Relaxed structures: TaMo2SbN2

Films of TaMo2SbN2 with (110) faces were cut to different thicknesses. Each has the bulk's composition, and bare surfaces. Indices refer to the conventional cell of the ordered crystal (P4mm). The in-plane lattice was held at the bulk's, and all atoms relaxed.

The (110) surface of TaMo2SbN2 (P4mm), 4.4 Å film, relaxed in PBEsol (VASP):
12
Lattice="8.3728 0 0 0 4.3596 0 0 0 15.1802" pbc="T T F"
Sb 7.024 0 5.231
N 4.895 2.18 6.261
N 2.778 0 6.558
Ta 3.026 2.18 6.617
Mo 0.773 0 6.827
Mo 6.622 2.18 6.869
Mo 6.622 0 8.312
Mo 0.773 2.18 8.353
Ta 3.026 0 8.563
N 2.778 2.18 8.623
N 4.895 0 8.919
Sb 7.024 2.18 9.949

The (110) surface of TaMo2SbN2 (P4mm), 6.5 Å film, relaxed in PBEsol (VASP):
18
Lattice="8.3728 0 0 0 4.3596 0 0 0 17.3605" pbc="T T F"
Sb 7.284 0 4.732
N 4.803 2.18 6.172
Mo 6.612 2.18 6.198
N 2.645 0 6.622
Mo 0.684 0 6.732
Ta 2.849 2.18 6.685
Ta 3.262 0 8.68
N 5.18 0 8.68
Mo 7.482 0 8.68
Mo 0.704 2.18 8.68
N 3.032 2.18 8.68
Sb 5.939 2.18 8.68
Mo 0.684 0 10.628
N 2.645 0 10.739
Ta 2.849 2.18 10.675
N 4.803 2.18 11.188
Mo 6.612 2.18 11.163
Sb 7.284 0 12.628

The (110) surface of TaMo2SbN2 (P4mm), 8.7 Å film, relaxed in PBEsol (VASP):
24
Lattice="8.3728 0 0 0 4.3596 0 0 0 19.5407" pbc="T T F"
Sb 6.728 0 5.168
N 4.904 2.18 6.531
Mo 7.576 2.18 6.528
Mo 0.673 0 6.645
N 2.691 0 6.62
Ta 3.039 2.18 6.695
Sb 5.716 2.18 8.516
Mo 7.585 0 8.634
Mo 0.697 2.18 8.69
N 2.861 2.18 8.66
Ta 2.776 0 8.763
N 4.991 0 8.937
N 4.991 2.18 10.603
Ta 2.776 2.18 10.778
Mo 0.697 0 10.851
N 2.861 0 10.881
Mo 7.585 2.18 10.906
Sb 5.716 0 11.025
Ta 3.039 0 12.846
Mo 0.673 2.18 12.896
N 2.691 2.18 12.921
N 4.904 0 13.01
Mo 7.576 0 13.012
Sb 6.728 2.18 14.373
